Relaxed structures: MgZn2SeTe2

Films of MgZn2SeTe2 with (100) faces were cut to different thicknesses. Each has the bulk's composition, and bare surfaces. Indices refer to the conventional cell of the ordered crystal (Imm2). On the tetragonal axes of the simpler crystal in which Mg and Zn aren't told apart, (100) is of the type {100}. The in-plane lattice was held at the bulk's, and all atoms relaxed.

The (100) surface of MgZn2SeTe2 (Imm2), 4.3 Å film, relaxed in PBEsol (VASP):
12
Lattice="4.2867 0 0 0 18.1188 0 0 0 15.1265" pbc="T T F"
Te 0 1.163 6.284
Se 0 7.42 6.262
Te 0 13.323 6.312
Mg 2.143 6.46 7.184
Zn 2.143 0.148 7.33
Zn 2.143 12.253 7.271
Zn 0 9.207 7.797
Zn 0 3.194 7.855
Mg 0 15.519 7.942
Te 2.143 4.264 8.815
Te 2.143 10.222 8.842
Se 2.143 16.479 8.864

The (100) surface of MgZn2SeTe2 (Imm2), 6.4 Å film, relaxed in PBEsol (VASP):
18
Lattice="4.2867 0 0 0 18.1188 0 0 0 17.2529" pbc="T T F"
Te 0 13.545 6.221
Te 0 1.388 6.327
Se 0 7.635 6.452
Mg 2.143 6.4 6.859
Zn 2.143 0.158 7.031
Zn 2.143 12.324 6.951
Zn 0 2.696 8.626
Te 2.143 4.27 8.626
Zn 0 8.764 8.626
Te 2.143 10.345 8.626
Mg 0 14.977 8.626
Se 2.143 16.468 8.626
Zn 2.143 0.158 10.222
Zn 2.143 12.324 10.301
Mg 2.143 6.4 10.394
Se 0 7.635 10.801
Te 0 1.388 10.926
Te 0 13.545 11.032

The (100) surface of MgZn2SeTe2 (Imm2), 8.5 Å film, relaxed in PBEsol (VASP):
24
Lattice="4.2867 0 0 0 18.1188 0 0 0 19.3794" pbc="T T F"
Te 0 13.645 6.239
Te 0 1.146 6.34
Se 0 7.741 6.3
Mg 2.143 6.575 6.905
Zn 2.143 12.461 7.041
Zn 2.143 0.064 7.278
Zn 0 2.764 8.39
Zn 0 8.947 8.386
Te 2.143 4.309 8.475
Mg 0 15.048 8.627
Te 2.143 10.466 8.679
Se 2.143 16.487 8.974
Se 0 7.428 10.405
Te 0 1.406 10.7
Mg 2.143 5.988 10.753
Te 0 13.368 10.905
Zn 2.143 11.823 10.989
Zn 2.143 18.007 10.993
Zn 0 9.123 12.101
Zn 0 3.402 12.338
Mg 0 15.634 12.475
Te 2.143 10.206 13.04
Te 2.143 4.586 13.141
Se 2.143 16.8 13.079
